Relaxed structures: BaSrAgBi

Films of BaSrAgBi with (110) faces were cut to different thicknesses. Each has the bulk's composition, and bare surfaces. The in-plane lattice was held at the bulk's, and all atoms relaxed.

The (110) surface of BaSrAgBi (F-43m), 5.7 Å film, relaxed in HSE06:
8
Lattice="8.2616 0 0 0 5.8418 0 0 0 15.8631" pbc="T T F"
Ba 4.051 2.921 6.283
Bi 1.874 0 6.528
Ag 6.407 0 6.557
Sr 0.06 2.921 6.802
Sr 4.191 0 9.061
Ag 2.276 2.921 9.306
Bi 6.005 2.921 9.335
Ba 8.182 0 9.58

The (110) surface of BaSrAgBi (F-43m), 5.7 Å film, relaxed in PBEsol:
8
Lattice="8.0978 0 0 0 5.726 0 0 0 15.8631" pbc="T T F"
Ba 4.007 2.863 6.302
Bi 1.849 0 6.525
Ag 6.271 0 6.765
Sr 0.02 2.863 6.765
Sr 4.069 0 9.098
Ag 2.222 2.863 9.098
Bi 5.898 2.863 9.338
Ba 8.056 0 9.561

The (110) surface of BaSrAgBi (F-43m), 5.7 Å film, relaxed in r2SCAN:
8
Lattice="8.2348 0 0 0 5.8229 0 0 0 15.8631" pbc="T T F"
Ba 4.059 2.911 6.262
Bi 1.858 0 6.51
Ag 6.391 0 6.66
Sr 0.044 2.911 6.805
Sr 4.161 0 9.058
Ag 2.274 2.911 9.203
Bi 5.976 2.911 9.353
Ba 8.177 0 9.601

The (110) surface of BaSrAgBi (F-43m), 8.6 Å film, relaxed in HSE06:
12
Lattice="8.2616 0 0 0 5.8418 0 0 0 18.7261" pbc="T T F"
Ba 4.078 2.921 6.369
Bi 2.029 0 6.453
Ag 6.251 0 6.512
Sr 0.069 2.921 6.628
Sr 4.094 0 9.363
Ba 8.238 0 9.363
Ag 2.152 2.921 9.363
Bi 6.1 2.921 9.363
Sr 0.069 2.921 12.098
Ag 6.251 0 12.214
Bi 2.029 0 12.273
Ba 4.078 2.921 12.358

The (110) surface of BaSrAgBi (F-43m), 8.6 Å film, relaxed in PBEsol:
12
Lattice="8.0978 0 0 0 5.726 0 0 0 18.7261" pbc="T T F"
Ba 4.022 2.863 6.409
Bi 1.995 0 6.468
Ag 6.094 0 6.737
Sr 0.044 2.863 6.668
Ba 0.013 0 9.363
Sr 4.004 0 9.363
Ag 2.131 2.863 9.363
Bi 5.981 2.863 9.363
Ag 6.094 0 11.989
Sr 0.044 2.863 12.059
Bi 1.995 0 12.258
Ba 4.022 2.863 12.317

The (110) surface of BaSrAgBi (F-43m), 8.6 Å film, relaxed in r2SCAN:
12
Lattice="8.2348 0 0 0 5.8229 0 0 0 18.7261" pbc="T T F"
Bi 2.024 0 6.439
Ba 4.082 2.911 6.361
Ag 6.213 0 6.624
Sr 0.064 2.911 6.647
Sr 4.073 0 9.363
Ba 8.229 0 9.363
Ag 2.152 2.911 9.363
Bi 6.072 2.911 9.363
Ag 6.213 0 12.102
Sr 0.064 2.911 12.08
Bi 2.024 0 12.287
Ba 4.082 2.911 12.366

The (110) surface of BaSrAgBi (F-43m), 11.5 Å film, relaxed in HSE06:
16
Lattice="8.2616 0 0 0 5.8418 0 0 0 21.5892" pbc="T T F"
Ba 4.082 2.921 6.344
Bi 2.019 0 6.438
Ag 6.278 0 6.496
Sr 0.076 2.921 6.568
Sr 4.102 0 9.293
Ag 2.1 2.921 9.277
Bi 6.147 2.921 9.29
Ba 8.242 0 9.382
Ba 4.111 2.921 12.208
Bi 2.017 0 12.299
Ag 6.231 0 12.312
Sr 8.233 2.921 12.296
Sr 4.206 0 15.021
Ag 2.147 2.921 15.093
Ba 8.213 0 15.245
Bi 6.15 2.921 15.151

The (110) surface of BaSrAgBi (F-43m), 11.5 Å film, relaxed in PBEsol:
16
Lattice="8.0978 0 0 0 5.726 0 0 0 21.5892" pbc="T T F"
Ba 4.026 2.863 6.406
Bi 1.98 0 6.496
Sr 0.052 2.863 6.625
Ag 6.127 0 6.75
Sr 4.01 0 9.34
Ag 2.076 2.863 9.261
Bi 6.028 2.863 9.307
Ba 8.092 0 9.422
Ba 4.043 2.863 12.167
Sr 8.059 2.863 12.249
Bi 1.979 0 12.282
Ag 6.125 0 12.328
Ag 2.078 2.863 14.839
Sr 4.101 0 14.965
Bi 6.029 2.863 15.093
Ba 8.075 0 15.183

The (110) surface of BaSrAgBi (F-43m), 11.5 Å film, relaxed in r2SCAN:
16
Lattice="8.2348 0 0 0 5.8229 0 0 0 21.5892" pbc="T T F"
Ba 4.085 2.911 6.339
Bi 2.007 0 6.431
Ag 6.247 0 6.606
Sr 0.071 2.911 6.587
Sr 4.08 0 9.292
Ag 2.104 2.911 9.262
Bi 6.126 2.911 9.293
Ba 8.22 0 9.395
Ba 4.102 2.911 12.194
Bi 2.008 0 12.297
Ag 6.221 0 12.327
Sr 8.198 2.911 12.297
Sr 4.188 0 15.002
Ag 2.13 2.911 14.983
Bi 6.124 2.911 15.158
Ba 8.202 0 15.25
